Cubic Rh7Co from first principles

Rh7Co was modelled from Ir7Co (Fm-3m) by replacing Ir by Ru, then replacing Ru by Rh.

Method
Our DFT code relaxed the cell in PBEsol, with our DFT code's soft PAW datasets, plane waves to 420 eV, Gaussian smearing of 0.1 eV. A copy was also relaxed with the hybrid HSE06 (our DFT code) and the machine-learned potential PET-OMat-S.

Computing times, on virtual CPUs of a shared AMD EPYC server
Method | k-points | One run
PBEsol (our DFT code) | 9×9×9 | 49 s on 1 CPU
mBEEF (VASP) | 9×9×9 | not given
r2SCAN (VASP) | 9×9×9 | not given
HISS (our DFT code) | 7×7×7 | 50 s on 12 CPUs
HSE06 (our DFT code) | 7×7×7 | 50 s on 12 CPUs
PET-OMat-S | n/a | 1.1 s on 1 CPU
PBEsol+DMFT (w2dynamics) | 14×14×14 | not given
One run is the wall time to compute the 8-atom cell from scratch, at fixed geometry with those k-points, plus any analysis of its bands, orbitals and charges, which differs between methods. DMFT's k-points and times are for primitive cells, which can have fewer atoms, and one run covers its bands and all the iterations of its loop.

HSE06 tends to make a metal's bands too wide and its moments too large, so a GGA is often nearer to measurement. Bulk Rh7Co was computed with parallel spins. At its relaxed geometry under PBEsol, the lower of two antiparallel starts ends about 35 meV per magnetic atom lower, so the moment, gap and stability given are not the ground state's.

Structure
The crystal is cubic (Fm-3m). Its primitive cell in POSCAR format:
Rh7Co
1.0
-2.655 -2.655 3.7547
-2.655 2.655 3.7547
-5.31 0 0
Co Rh
1 7
Direct
0 0 0
0.5 0.5 0.5
0.5 0 0
0.5 0 0.5
0 0.5 0.5
0 0.5 0
0.5 0.5 0
0 0 0.5

Stability
At 0 K, PBEsol finds no imaginary vibration at the zone centre. In PBEsol it is unstable against its elements.

Properties
Property | Method and value
Formation energy (eV/atom) | PBEsol gives 0.036, HSE06 gives −0.096, PET-OMat-S gives 0.026
Spin moment per atom (μB) | PBEsol gives 0.39, HSE06 gives 0.41
Volume per atom (Å³) | PBEsol gives 13.23, HSE06 gives 13.46, PET-OMat-S gives 13.74
Bulk modulus (GPa) | PBEsol gives 279, HSE06 gives 262, PET-OMat-S gives 223

It has no band gap in PBEsol, and the states at the Fermi level are mainly Rh d and Co d. It has none in HISS or HSE06 either. RPA@PBEsol in the program VASP has no result, as its orbitals don't keep the cell's spin state. Dynamical mean-field theory (PBEsol+DMFT in w2dynamics; U = 7.3 eV and J = 0.88 eV on Co d; U = 4.5 eV and J = 0.67 eV on Rh d) describes the paramagnet at 600 K. Such results depend on U and J. The paramagnet is a Fermi liquid. It has a mass enhancement of 1.5 and unscreened d moments of up to 1.0 μB.